Relaxed structures from a DFT study of Ga on Ca's site in CaF2 (Fm-3m)

They can include metastable forms and reference structures, such as a clean host or a free molecule. Learned potentials proposed many of the starting structures, and made any amorphous part.

A periodic cell (Ca38F78Ga, charge -3), relaxed in r2SCAN:
117
Lattice="-8.1575 5.4383 8.1575 -8.1575 -8.1575 5.4383 8.1575 5.4383 8.1575" pbc="T T T"
F -1.606 -1.598 1.587
Ca -2.698 -0.004 2.699
F -4.062 -4.066 4.087
F -4.086 -1.357 4.094
F -4.075 1.36 4.077
F -1.342 -1.345 4.15
F -1.353 1.347 4.171
F 1.353 1.347 4.17
Ca -2.704 -2.706 5.426
Ca -5.449 0.023 5.445
Ca -2.725 2.729 5.442
Ca 2.727 2.726 5.444
Ca -5.42 -5.419 5.481
Ca 0.001 0 5.472
F -6.395 3.685 6.517
F -4.066 -4.054 6.814
F -6.808 -4.01 6.812
F -6.785 -1.383 6.802
F -4.084 -1.357 6.795
F -1.374 -1.353 6.793
F -6.8 1.236 6.828
F -4.066 1.352 6.793
F -1.359 1.374 6.836
F 1.365 1.374 6.84
F -3.944 4.083 6.829
F -1.316 4.066 6.806
F 1.318 4.069 6.804
F 3.947 4.083 6.833
F -6.581 -6.59 7.011
Ca -8.158 -5.479 8.135
Ca -5.437 -2.729 8.171
Ca -8.158 -0.034 8.155
Ca -2.736 0.016 8.15
Ca -5.416 2.694 8.197
Ca 0.002 2.708 8.19
Ca -2.685 5.433 8.154
Ca 2.685 5.435 8.153
F -1.411 -1.299 9.385
F -9.514 -4.096 9.521
F -6.802 -4.097 9.529
F -4.091 -4.084 9.515
F -9.521 -1.412 9.529
F -6.797 -1.412 9.527
F -4.093 -1.359 9.508
F -6.807 1.249 9.52
F -9.517 1.251 9.51
F -4.064 1.343 9.543
F -1.364 1.373 9.528
F 1.364 1.375 9.535
F -3.972 4.082 9.529
F -1.32 4.085 9.535
F 1.326 4.086 9.538
F 3.975 4.085 9.528
F -6.548 3.836 9.744
Ca -2.618 -2.719 10.848
Ca -8.157 2.74 10.833
Ca -8.159 -2.744 10.871
Ca -0.002 -0.107 10.865
Ca -10.883 -0.019 10.885
Ca -5.436 -0.018 10.886
Ca -2.702 2.72 10.897
Ca 2.703 2.72 10.902
Ca -5.46 5.433 10.855
Ca 0 5.468 10.891
F -1.672 -1.052 12.072
F -9.478 -1.362 12.225
F -6.839 -1.362 12.229
F -9.519 1.358 12.21
F -6.797 1.359 12.214
F -4.091 1.374 12.245
F -4.07 4.084 12.247
F -1.358 4.128 12.241
F 1.357 4.131 12.239
F -4.083 6.797 12.238
F -1.364 6.807 12.221
F 1.364 6.807 12.23
F -12.129 -1.371 12.257
F -4.182 -1.367 12.254
F -1.348 1.462 12.259
F 1.356 1.47 12.276
F -6.813 4.09 12.308
Ca -8.161 0.024 13.577
Ca -2.741 0.022 13.64
Ca -5.453 2.735 13.583
Ca -0.002 2.737 13.601
Ca -2.708 5.463 13.599
Ca -0.004 8.271 13.56
F -1.751 9.144 14.699
F -12.153 -1.374 14.945
F -4.163 -1.373 14.946
F -9.487 -1.349 14.948
F -6.828 -1.347 14.947
F -9.521 1.361 14.892
F -6.8 1.363 14.892
F -6.786 4.085 14.945
F -4.099 1.385 14.968
F -1.36 1.431 14.966
F -4.074 4.083 14.953
F -1.376 4.059 14.96
F -1.346 6.684 14.976
F -4.084 6.79 14.951
F -1.577 -1.152 15.164
Ca -10.889 -0.014 16.297
Ca -5.429 -0.015 16.297
Ca -2.725 2.709 16.329
Ca -5.425 5.454 16.307
Ca -8.161 2.728 16.37
Ca -2.742 8.134 16.358
F -9.57 1.327 17.499
F -6.752 1.326 17.491
F -6.754 4.138 17.535
F -4.071 1.351 17.672
F -4.067 4.082 17.66
F -4.101 6.785 17.701
Ca -5.541 2.718 19.002
F -6.47 4.407 20.202
Ga -8.143 2.655 20.761

A periodic cell (Ca38F78Ga, charge -2, atomic moments summing to 0.4 μB), relaxed in r2SCAN:
117
Lattice="-8.1575 5.4383 8.1575 -8.1575 -8.1575 5.4383 8.1575 5.4383 8.1575" pbc="T T T"
F -1.528 -1.542 1.507
Ca -2.685 -0.001 2.688
F -4.047 -4.063 4.086
F -4.07 -1.353 4.09
F -1.333 -1.349 4.123
F -1.341 1.346 4.142
F 1.368 1.347 4.14
F -4.063 1.364 4.081
Ca -2.69 -2.701 5.427
Ca -5.426 0.015 5.444
Ca -2.697 2.718 5.443
Ca 2.725 2.718 5.442
Ca -5.395 -5.409 5.476
Ca 0.015 0.002 5.454
F -6.506 3.807 6.647
F -4.042 -4.053 6.816
F -6.783 -4.015 6.803
F -6.773 -1.366 6.803
F -4.064 -1.357 6.798
F -1.348 -1.358 6.797
F -6.786 1.278 6.812
F -4.046 1.344 6.802
F -1.341 1.36 6.832
F 1.373 1.361 6.835
F -3.968 4.079 6.812
F -1.315 4.068 6.807
F 1.344 4.07 6.804
F 3.994 4.081 6.813
F -6.605 -6.629 6.947
Ca -8.143 -5.47 8.128
Ca -5.427 -2.724 8.164
Ca -8.143 -0.023 8.159
Ca -2.704 -0.005 8.164
Ca -5.389 2.686 8.198
Ca 0.013 2.715 8.178
Ca -2.679 5.434 8.159
Ca 2.707 5.434 8.16
F -1.365 -1.337 9.44
F -9.503 -4.093 9.52
F -6.785 -4.093 9.523
F -4.074 -4.083 9.518
F -9.505 -1.401 9.528
F -6.783 -1.401 9.526
F -4.077 -1.364 9.513
F -9.505 1.274 9.514
F -6.783 1.273 9.518
F -4.042 1.336 9.544
F -1.349 1.369 9.53
F 1.372 1.367 9.526
F -3.982 4.076 9.525
F -1.318 4.084 9.534
F 1.344 4.085 9.534
F 4.012 4.08 9.522
F -6.602 3.899 9.656
Ca -8.14 2.738 10.835
Ca -5.444 5.433 10.846
Ca -8.144 -2.742 10.874
Ca -2.677 -2.719 10.873
Ca -10.858 -0.016 10.89
Ca -5.431 -0.015 10.888
Ca 0.011 -0.034 10.881
Ca -2.697 2.727 10.898
Ca 2.721 2.728 10.895
Ca 0.012 5.463 10.887
F -1.619 -1.09 12.091
F -9.471 -1.364 12.235
F -6.816 -1.365 12.238
F -4.156 -1.367 12.249
F -9.504 1.362 12.228
F -6.782 1.361 12.229
F -4.083 1.373 12.248
F -4.061 4.086 12.246
F -1.347 4.127 12.246
F 1.372 4.127 12.239
F -4.069 6.803 12.24
F -1.35 6.81 12.236
F 1.372 6.811 12.238
F -12.134 -1.37 12.253
F -1.337 1.455 12.253
F 1.368 1.456 12.258
F -6.798 4.088 12.282
Ca -8.145 0.016 13.581
Ca -2.737 0.03 13.637
Ca -5.441 2.739 13.585
Ca 0.014 2.741 13.605
Ca -2.709 5.455 13.605
Ca 0.01 8.204 13.595
F -1.629 9.249 14.804
F -9.502 1.365 14.92
F -6.79 1.364 14.923
F -12.146 -1.363 14.952
F -4.143 -1.362 14.954
F -9.48 -1.348 14.956
F -6.809 -1.347 14.955
F -4.092 1.387 14.973
F -1.348 1.425 14.961
F -6.784 4.082 14.952
F -4.068 4.081 14.959
F -1.357 4.075 14.96
F -1.339 6.718 14.969
F -4.083 6.788 14.96
F -1.524 -1.189 15.104
Ca -10.863 -0.004 16.312
Ca -5.426 -0.002 16.313
Ca -8.145 2.719 16.341
Ca -2.704 2.714 16.323
Ca -5.423 5.433 16.322
Ca -2.742 8.126 16.357
F -9.529 1.348 17.585
F -6.763 1.347 17.583
F -6.767 4.101 17.596
F -4.057 1.354 17.68
F -4.053 4.073 17.671
F -4.09 6.776 17.706
Ca -5.455 2.718 19.032
F -6.511 4.352 20.239
Ga -8.146 2.715 21.044

A periodic cell (Ca38F78Ga, atomic moments summing to 0.9 μB), relaxed in r2SCAN:
117
Lattice="-8.1575 5.4383 8.1575 -8.1575 -8.1575 5.4383 8.1575 5.4383 8.1575" pbc="T T T"
F -1.341 -1.34 1.342
Ca -2.711 -0.003 2.711
F -4.081 -4.082 4.078
F -4.078 -1.36 4.079
F -1.36 -1.36 4.074
F -4.075 1.359 4.074
F -1.361 1.36 4.074
F 1.362 1.36 4.074
Ca -5.446 -5.447 5.442
Ca -2.722 -2.721 5.438
Ca -5.437 0.001 5.436
Ca 0.001 0 5.434
Ca -2.72 2.719 5.438
Ca 2.721 2.718 5.437
F -6.818 -6.817 6.781
F -6.795 -4.083 6.798
F -4.082 -4.079 6.8
F -6.801 -1.36 6.799
F -4.079 -1.359 6.797
F -1.359 -1.359 6.799
F -6.795 1.364 6.795
F -4.082 1.36 6.797
F -1.358 1.36 6.794
F 1.36 1.359 6.798
F -6.818 4.096 6.816
F -4.082 4.078 6.795
F -1.361 4.078 6.8
F 1.364 4.079 6.798
F 4.086 4.078 6.797
Ca -8.154 -5.446 8.152
Ca -5.437 -2.719 8.16
Ca -8.157 0.005 8.157
Ca -2.722 0.002 8.157
Ca -5.446 2.728 8.152
Ca 0.001 2.717 8.159
Ga -8.155 5.438 8.157
Ca -2.724 5.438 8.157
Ca 2.724 5.439 8.158
F -9.515 -4.08 9.514
F -6.798 -4.08 9.518
F -4.075 -4.078 9.52
F -9.518 -1.358 9.518
F -6.797 -1.356 9.517
F -4.079 -1.358 9.519
F -1.361 -1.357 9.519
F -9.516 1.365 9.516
F -6.797 1.368 9.52
F -4.081 1.363 9.515
F -1.36 1.357 9.519
F 1.362 1.357 9.518
F -6.819 4.101 9.493
F -4.088 4.076 9.52
F -1.361 4.079 9.516
F 1.36 4.078 9.518
F 4.085 4.078 9.517
Ca -8.157 -2.721 10.875
Ca -2.71 -2.716 10.884
Ca -10.877 0.002 10.876
Ca -5.437 0.001 10.878
Ca -0.003 -0.009 10.883
Ca -8.161 2.728 10.87
Ca -2.72 2.717 10.877
Ca 2.721 2.719 10.876
Ca -5.447 5.44 10.87
Ca 0 5.44 10.878
F -12.246 -1.358 12.235
F -9.518 -1.36 12.235
F -6.798 -1.36 12.238
F -4.072 -1.358 12.234
F 1.36 1.35 12.235
F -9.52 1.362 12.237
F -6.798 1.363 12.233
F -4.078 1.357 12.238
F -1.358 1.355 12.234
F -6.796 4.076 12.231
F -4.08 4.078 12.233
F -1.36 4.076 12.237
F 1.36 4.075 12.235
F -4.081 6.797 12.234
F -1.359 6.801 12.236
F 1.358 6.798 12.238
F -1.341 -1.379 12.258
Ca -8.158 0.003 13.594
Ca -2.711 -0.008 13.595
Ca -5.435 2.716 13.596
Ca 0 2.714 13.597
Ca -2.721 5.438 13.593
Ca 0.003 8.166 13.602
F -1.338 -1.377 14.937
F -12.241 -1.36 14.955
F -9.52 -1.36 14.956
F -6.796 -1.359 14.954
F -4.073 -1.358 14.959
F -9.517 1.36 14.956
F -6.799 1.36 14.958
F -4.075 1.358 14.956
F -1.362 1.353 14.96
F -6.798 4.078 14.955
F -4.079 4.078 14.957
F -1.357 4.079 14.954
F -4.075 6.8 14.954
F -1.363 6.805 14.954
F -1.338 9.537 14.974
Ca -10.879 0.001 16.315
Ca -5.438 0 16.316
Ca -8.159 2.719 16.319
Ca -2.72 2.719 16.318
Ca -5.435 5.44 16.315
Ca -2.711 8.166 16.318
F -9.52 1.358 17.682
F -6.796 1.361 17.677
F -4.082 1.36 17.679
F -6.796 4.08 17.683
F -4.08 4.079 17.675
F -4.077 6.799 17.676
Ca -5.446 2.716 19.043
F -6.821 4.054 20.416

A periodic cell (Ca38F78Ga, charge -4, atomic moments summing to 0.4 μB), relaxed in r2SCAN:
117
Lattice="-8.1575 5.4383 8.1575 -8.1575 -8.1575 5.4383 8.1575 5.4383 8.1575" pbc="T T T"
F -1.611 -1.589 1.592
Ca -2.717 -0.003 2.687
F -4.03 -4.03 4.101
F -4.095 -1.345 4.094
F -1.337 -1.339 4.138
F -4.088 1.374 4.079
F -1.366 1.358 4.139
F 1.364 1.361 4.171
Ca -5.522 -5.523 5.302
Ca -2.726 -2.706 5.41
Ca -5.452 0.024 5.44
Ca 0.014 0.024 5.44
Ca -2.733 2.728 5.44
Ca 2.805 2.739 5.459
F -6.442 3.733 6.447
F -4.109 -4.098 6.754
F -6.848 -4.006 6.807
F -6.793 -1.372 6.794
F -4.082 -1.365 6.797
F -1.379 -1.334 6.753
F -4.045 1.329 6.79
F -1.356 1.372 6.822
F 1.365 1.382 6.825
F -3.946 4.043 6.848
F -1.316 4.072 6.793
F 1.334 4.085 6.803
F -6.75 1.238 6.859
F 3.95 4.185 6.885
F -6.564 -6.571 7.033
Ca -8.149 -5.471 8.129
Ca -5.447 -2.745 8.123
Ca -5.434 2.718 8.143
Ca -8.133 -0.038 8.186
Ca -2.711 -0.01 8.179
Ca -0.001 2.721 8.16
Ca -2.678 5.416 8.175
F -4.142 -4.05 9.439
F -1.363 -1.358 9.375
F -9.522 -4.093 9.516
F -6.807 -4.096 9.536
F -9.508 -1.416 9.527
F -6.778 -1.411 9.523
F -4.085 -1.367 9.514
F -9.504 1.257 9.499
F -6.783 1.277 9.532
F -4.065 1.35 9.523
F -1.362 1.367 9.528
F 1.329 1.441 9.467
F -4.003 4.059 9.537
F -1.327 4.075 9.538
F 1.318 4.104 9.529
F 3.965 4.122 9.548
F -6.644 3.922 9.616
Ca -8.166 2.736 10.809
Ca -5.457 5.434 10.826
Ca -2.628 -2.829 10.858
Ca -8.155 -2.74 10.867
Ca 0.107 -0.083 10.87
Ca -10.959 -0.005 10.862
Ca -5.416 -0.022 10.879
Ca -2.696 2.719 10.898
Ca 2.712 2.654 10.884
Ca 0.014 5.461 10.885
F -1.701 -1.026 11.92
F -1.341 6.772 12.146
F -9.492 -1.361 12.209
F -6.845 -1.354 12.225
F -9.519 1.36 12.18
F -6.788 1.365 12.202
F -4.09 1.383 12.229
F -6.804 4.088 12.236
F -4.054 4.101 12.239
F 1.364 4.132 12.23
F -4.108 6.779 12.21
F 1.355 6.828 12.248
F -12.112 -1.462 12.296
F -4.201 -1.331 12.287
F -1.372 1.478 12.276
F 1.274 1.501 12.321
F -1.366 4.144 12.251
Ca -8.176 0.02 13.542
Ca -5.482 -2.687 13.632
Ca -2.715 -0.008 13.598
Ca -5.429 2.754 13.559
Ca -0.034 2.766 13.616
Ca -2.701 5.558 13.613
Ca -0.118 8.276 13.568
F -2.455 8.439 13.85
F -9.542 1.356 14.825
F -12.15 -1.393 14.938
F -9.478 -1.351 14.925
F -6.797 1.371 14.854
F -4.099 1.384 14.948
F -6.771 4.108 14.863
F -4.072 4.09 14.93
F -6.831 -1.314 14.962
F -4.155 -1.33 14.978
F -1.377 1.411 14.967
F -1.383 4.084 14.971
F -1.233 6.69 15.012
F -4.123 6.757 14.999
F -1.518 -1.213 15.1
Ca -8.165 2.731 16.212
Ca -2.635 8.243 16.189
Ca -10.908 -0.003 16.312
Ca -5.454 0.033 16.326
Ca -2.724 2.711 16.301
Ca -5.431 5.46 16.381
F -9.5 1.401 17.395
F -6.852 4.056 17.422
F -6.807 1.387 17.499
F -4.016 4.056 17.591
F -4.031 6.867 17.638
F -4.08 1.367 17.68
Ca -5.537 2.839 19.01
F -5.702 5.182 19.265
Ga -8.16 2.719 20.73

A periodic cell (Ca38F78Ga, charge +1), relaxed in r2SCAN:
117
Lattice="-8.1575 5.4383 8.1575 -8.1575 -8.1575 5.4383 8.1575 5.4383 8.1575" pbc="T T T"
Ca -2.705 -0.049 2.704
F -1.346 1.355 3.937
F -1.355 -1.366 4.044
F -4.053 1.33 4.048
F -4.083 -4.094 4.1
F -4.068 -1.38 4.062
F 1.37 1.373 4.152
Ca -2.722 -2.731 5.449
Ca -5.43 -0.018 5.42
Ca 0.015 -0.002 5.426
Ca -2.702 2.709 5.4
Ca -5.433 -5.427 5.512
Ca 2.737 2.734 5.46
F -1.351 1.359 6.733
F -4.077 -4.073 6.823
F -6.796 -4.003 6.796
F -4.077 -1.357 6.784
F -1.35 -1.361 6.758
F -6.809 -1.324 6.798
F -6.785 1.366 6.786
F -4.076 1.366 6.768
F 1.367 1.353 6.823
F -4.102 4.067 6.783
F -1.371 4.074 6.79
F 1.383 4.084 6.8
F 4.167 4.075 6.803
F -6.9 4.056 6.9
F -6.639 -6.655 6.962
Ca -2.719 0.01 8.122
Ca -5.409 2.696 8.131
Ca -0.002 2.719 8.145
Ca -8.086 -5.414 8.164
Ca -5.443 -2.684 8.164
Ca -8.165 0.018 8.159
Ga -8.155 5.239 8.156
Ca -2.733 5.435 8.162
Ca 2.731 5.43 8.153
F -1.364 -1.358 9.432
F -9.42 4.048 9.423
F -6.958 4.377 9.358
F -9.502 -4.078 9.509
F -6.787 -4.051 9.53
F -4.08 -4.053 9.518
F -9.531 -1.355 9.517
F -6.814 -1.304 9.52
F -4.092 -1.321 9.507
F 1.337 1.348 9.522
F -9.538 1.353 9.538
F -4.089 1.372 9.496
F -1.383 1.37 9.491
F -6.811 1.476 9.515
F -4.168 4.085 9.523
F -1.382 4.083 9.507
F 1.365 4.063 9.517
F 4.101 4.056 9.522
Ca -2.75 -2.658 10.844
Ca -8.168 -2.708 10.882
Ca -10.906 -0.022 10.894
Ca -5.458 0.024 10.875
Ca -0.075 0.015 10.861
Ca -8.183 2.691 10.912
Ca -2.736 2.745 10.866
Ca 2.705 2.681 10.888
Ca 0.012 5.426 10.87
Ca -5.409 5.503 10.912
F -1.527 -1.215 12.07
F -12.38 -1.372 12.248
F -9.574 -1.364 12.246
F -6.836 -1.358 12.24
F -4.158 -1.352 12.229
F 1.354 1.229 12.238
F -6.811 1.364 12.244
F -4.09 1.377 12.217
F -1.366 1.435 12.223
F 1.365 4.028 12.234
F -6.79 4.075 12.169
F -4.075 4.1 12.249
F -1.36 4.106 12.237
F -1.339 6.798 12.246
F 1.376 6.782 12.227
F -9.523 1.349 12.255
F -4.059 6.822 12.266
Ca -2.723 0.019 13.523
Ca -8.157 -0.01 13.614
Ca -5.437 2.722 13.599
Ca -0.006 2.719 13.596
Ca -2.716 5.441 13.606
Ca 0.027 8.124 13.569
F -1.007 -1.655 14.597
F -3.937 -1.369 14.939
F -4.073 1.354 14.934
F -12.156 -1.355 14.968
F -9.481 -1.366 14.966
F -6.735 -1.371 14.951
F -1.364 1.252 14.955
F -9.507 1.36 14.993
F -6.79 1.352 14.975
F -6.797 4.073 14.971
F -4.08 4.075 14.969
F -1.358 4.079 14.96
F -4.076 6.788 14.981
F -1.36 6.893 14.965
F -1.202 9.811 15.122
Ca -10.857 0.011 16.34
Ca -5.405 -0.017 16.297
Ca -8.155 2.716 16.325
Ca -2.718 2.704 16.312
Ca -5.449 5.422 16.337
Ca -2.749 8.127 16.344
F -6.785 1.337 17.699
F -4.083 1.343 17.675
F -4.095 4.041 17.693
F -4.092 6.777 17.691
F -9.509 1.359 17.77
F -6.808 4.067 17.8
Ca -5.452 2.674 19.042
F -7.15 3.782 20.739

A periodic cell (Ca38F78Ga, charge +1), relaxed in r2SCAN:
117
Lattice="-8.1575 5.4383 8.1575 -8.1575 -8.1575 5.4383 8.1575 5.4383 8.1575" pbc="T T T"
F -1.075 -1.105 1.023
Ca -2.727 0.051 2.727
F -1.352 -1.343 3.961
F 1.347 1.355 3.973
F -4.062 -4.051 4.058
F -4.07 -1.32 4.072
F -4.086 1.382 4.091
F -1.381 1.387 4.081
Ca -5.41 -5.407 5.394
Ca -2.712 -2.701 5.422
Ca -5.446 0.019 5.448
Ca -0.007 0.004 5.428
Ca 2.696 2.709 5.411
Ga -8.149 -8.043 5.498
Ca -2.757 2.74 5.464
F -6.984 -7.037 6.594
F -6.791 -4.166 6.794
F -4.081 -4.066 6.771
F -6.802 -1.352 6.799
F -1.362 -1.353 6.791
F -4.079 -1.35 6.79
F -4.094 1.374 6.831
F -1.372 1.365 6.791
F 1.347 1.359 6.756
F -6.799 1.472 6.803
F -4.233 4.096 6.818
F -1.429 4.094 6.804
F 1.315 4.084 6.789
F 3.989 4.073 6.786
F -7.166 4.368 7.12
Ca -5.443 -2.719 8.149
Ca -0.007 2.726 8.144
Ca -8.194 -5.406 8.184
Ca -8.154 0.01 8.16
Ca -2.722 -0.002 8.163
Ca -5.445 2.712 8.228
F -9.533 -4.058 9.528
F -6.821 -4.075 9.509
F -4.1 -4.104 9.488
F -6.797 -1.365 9.519
F -4.083 -1.381 9.51
F -9.519 -1.307 9.519
F -6.791 1.326 9.54
F -1.347 1.349 9.52
F -4.075 1.35 9.537
F 1.366 1.366 9.499
F -9.51 1.487 9.515
F -4.038 4.067 9.533
F -1.341 4.074 9.514
F 1.404 4.083 9.508
F 4.207 4.095 9.51
F -1.369 -1.362 9.604
F -6.729 4.038 9.607
Ca -2.745 -2.789 10.847
Ca -8.168 -2.702 10.885
Ca -10.86 0.04 10.863
Ca -5.416 -0.021 10.891
Ca 0.043 0.013 10.854
Ca -8.097 2.708 10.896
Ca -2.701 2.689 10.884
Ca 2.744 2.743 10.859
Ca -5.412 5.385 10.907
Ca 0.004 5.425 10.87
F -6.763 -1.36 12.247
F -3.969 -1.37 12.235
F -12.222 -1.332 12.227
F -9.51 -1.343 12.238
F -1.35 1.229 12.242
F -9.495 1.376 12.23
F 1.377 1.379 12.22
F -4.069 4.042 12.242
F -1.345 4.017 12.235
F 1.37 4.082 12.238
F -4.084 6.77 12.228
F -1.377 6.769 12.219
F 1.335 6.796 12.247
F -4.067 1.343 12.266
F -6.777 1.352 12.26
F -6.79 4.072 12.289
F -1.133 -1.686 12.455
Ca -10.896 -2.712 13.599
Ca -5.431 -2.717 13.595
Ca -8.157 0 13.607
Ca -2.741 0.006 13.638
Ca -5.437 2.707 13.629
Ca 0.011 2.701 13.596
Ca -2.713 5.403 13.587
Ca -0.075 8.137 13.583
F -1.531 9.363 14.786
F -12.336 -1.359 14.947
F -1.299 -1.369 14.921
F -9.524 1.364 14.925
F -4.077 6.79 14.92
F -9.549 -1.366 14.95
F -6.8 -1.355 14.964
F -4.081 -1.346 14.978
F -1.369 1.347 14.963
F -6.808 1.361 15.016
F -4.082 1.351 14.987
F -1.345 4.044 14.956
F -6.81 4.079 14.969
F -4.079 4.073 14.964
F -1.36 6.724 14.956
Ca -2.734 8.145 16.244
Ca -10.899 -0.014 16.289
Ca -8.175 2.721 16.324
Ca -2.725 2.737 16.331
Ca -5.437 5.45 16.294
Ca -5.464 0.012 16.357
F -9.532 1.343 17.594
F -4.077 6.813 17.648
F -4.101 1.391 17.703
F -6.804 4.084 17.672
F -4.085 4.105 17.681
F -6.813 1.365 17.81
Ca -5.447 2.782 19.038
F -6.803 4.12 20.419

A periodic cell (Ca19F40Ga, charge +1), relaxed in r2SCAN:
60
Lattice="-2.7192 5.4383 8.1575 8.1575 5.4383 2.7192 -8.1575 5.4383 -2.7192" pbc="T T T"
F -4.206 4.073 -1.353
F -6.798 6.803 -1.449
F -4.082 6.795 -1.342
Ca -2.743 2.735 -0.045
Ca -5.444 5.47 0.006
Ca -2.718 8.131 0.057
F 0.995 9.77 1.11
F -1.334 3.901 1.339
F -6.791 6.788 1.343
F 1.368 6.901 1.347
F -4.152 9.538 1.34
F -4.066 4.096 1.386
F 1.421 4.126 1.374
F -1.338 6.633 1.394
F -4.076 6.792 1.382
F -1.572 9.247 1.605
Ca 0.054 2.705 2.704
Ca 2.752 5.474 2.714
Ca -5.438 8.163 2.718
Ca -2.723 10.826 2.726
Ca -2.719 5.407 2.756
Ca -0.031 8.116 2.755
F 7.053 6.381 3.855
F 1.381 9.494 3.98
F -1.358 12.245 3.978
F -1.338 4.066 4.062
F 1.35 4.068 4.068
F -4.068 6.799 4.09
F 1.409 6.777 4.09
F 4.193 6.822 4.081
F -6.793 9.533 4.084
F -4.088 9.516 4.084
F -9.524 9.555 4.069
F -4.095 12.231 4.081
F -1.353 6.801 4.172
F -1.347 9.531 4.167
Ca 0.027 5.411 5.418
Ca -2.741 8.194 5.441
Ca 2.74 8.161 5.439
Ca -5.461 10.92 5.431
Ca 0.024 10.863 5.418
Ca -2.67 13.568 5.42
F -4.016 6.84 6.826
F 1.287 6.826 6.789
F -1.355 9.435 6.832
F 1.387 9.547 6.767
F -4.133 9.585 6.788
F -1.345 12.199 6.755
F 1.366 12.249 6.796
F -4.064 12.35 6.806
F 4.09 9.507 6.933
F -1.532 6.6 6.966
Ga -2.623 5.533 8.094
Ca -0.018 13.598 8.107
Ca 0.056 8.202 8.184
Ca -2.703 10.86 8.152
Ca 2.742 10.921 8.172
F 1.489 9.516 9.504
F 1.37 12.25 9.49
F 4.336 9.803 9.914

A periodic cell (Ca38F78Ga, charge +1), relaxed in r2SCAN:
117
Lattice="-8.1575 5.4383 8.1575 -8.1575 -8.1575 5.4383 8.1575 5.4383 8.1575" pbc="T T T"
F -1.543 -1.548 1.551
Ca -2.739 -0.077 2.744
F -1.35 1.35 3.963
F -4.084 -4.096 4.103
F -4.089 -1.401 4.094
F -4.074 1.328 4.075
F 1.379 1.38 4.081
F -1.357 -1.365 4.171
Ca -5.439 -0.026 5.434
Ca 0.01 -0.002 5.435
Ca -2.699 2.701 5.407
Ca -5.41 -5.414 5.48
Ca -2.716 -2.731 5.477
Ca 2.751 2.734 5.463
F -1.354 1.356 6.748
F -6.8 -6.795 6.751
F -6.787 -4.073 6.806
F -4.075 -4.081 6.835
F -6.809 -1.366 6.803
F -4.078 -1.359 6.808
F -1.347 -1.36 6.836
F -6.794 1.346 6.802
F -4.083 1.359 6.779
F 1.366 1.362 6.795
F -6.767 4.096 6.783
F -4.049 4.063 6.776
F -1.347 4.077 6.788
F 1.407 4.084 6.801
F 4.201 4.08 6.816
Ca -2.724 0.012 8.143
Ca -5.434 2.71 8.108
Ca -0.005 2.726 8.141
Ca -8.106 -5.43 8.172
Ca -5.433 -2.697 8.177
Ca -8.166 0.003 8.165
Ca -2.734 5.438 8.155
Ca 2.727 5.437 8.165
F -7.151 4.337 9.262
F -9.488 -4.094 9.502
F -6.78 -4.066 9.527
F -4.058 -4.049 9.541
F -9.52 -1.397 9.52
F -6.8 -1.312 9.521
F -4.078 -1.332 9.534
F -1.363 -1.348 9.517
F -9.521 1.274 9.534
F -4.09 1.38 9.497
F -1.374 1.374 9.496
F 1.344 1.353 9.506
F -6.805 1.478 9.525
F -4.221 4.095 9.508
F -1.42 4.084 9.507
F 1.312 4.071 9.518
F 3.989 4.065 9.525
Ca -0.039 0.028 10.843
Ca -8.153 -2.713 10.883
Ca -2.723 -2.662 10.888
Ca -10.893 -0.029 10.89
Ca -5.459 0.032 10.875
Ca -8.229 2.697 10.911
Ca -2.745 2.74 10.866
Ca 2.697 2.692 10.884
Ca -0.007 5.429 10.878
Ca -5.437 5.489 10.889
F -6.796 4.084 12.14
F -12.336 -1.374 12.242
F -9.548 -1.37 12.247
F -6.807 -1.354 12.244
F -4.089 -1.343 12.235
F -1.326 -1.333 12.233
F 1.35 1.255 12.238
F -6.816 1.364 12.248
F -4.085 1.37 12.225
F -1.371 1.377 12.215
F 1.35 4.034 12.238
F -4.086 4.109 12.229
F -1.368 4.081 12.24
F 1.367 6.78 12.241
F -9.539 1.338 12.271
F -4.073 6.815 12.253
F -1.339 6.807 12.256
Ga 0.075 -2.639 13.543
Ca -2.726 0.007 13.548
Ca -8.157 -0.007 13.617
Ca -5.442 2.724 13.589
Ca -0.004 2.703 13.595
Ca -2.715 5.448 13.607
Ca 0.056 8.143 13.604
F -1.108 -1.713 14.704
F -1.351 1.242 14.948
F -4.064 1.352 14.928
F -9.513 -1.361 14.969
F -6.757 -1.369 14.96
F -3.959 -1.368 14.955
F -12.219 -1.344 14.974
F -9.503 1.358 15.025
F -6.787 1.358 14.965
F -6.795 4.077 14.953
F -4.075 4.072 14.954
F -1.354 4.071 14.953
F -4.076 6.792 14.98
F -1.362 6.895 14.966
F -1.086 9.786 15.323
Ca -5.41 -0.022 16.3
Ca -8.144 2.72 16.339
Ca -2.709 2.701 16.305
Ca -5.437 5.43 16.318
Ca -10.856 0.01 16.357
Ca -2.737 8.132 16.393
F -6.774 1.339 17.663
F -4.06 1.335 17.657
F -4.075 4.049 17.667
F -4.095 6.771 17.704
F -9.499 1.37 17.829
F -6.789 4.077 17.759
Ca -5.408 2.671 19.008
F -6.994 3.87 20.58
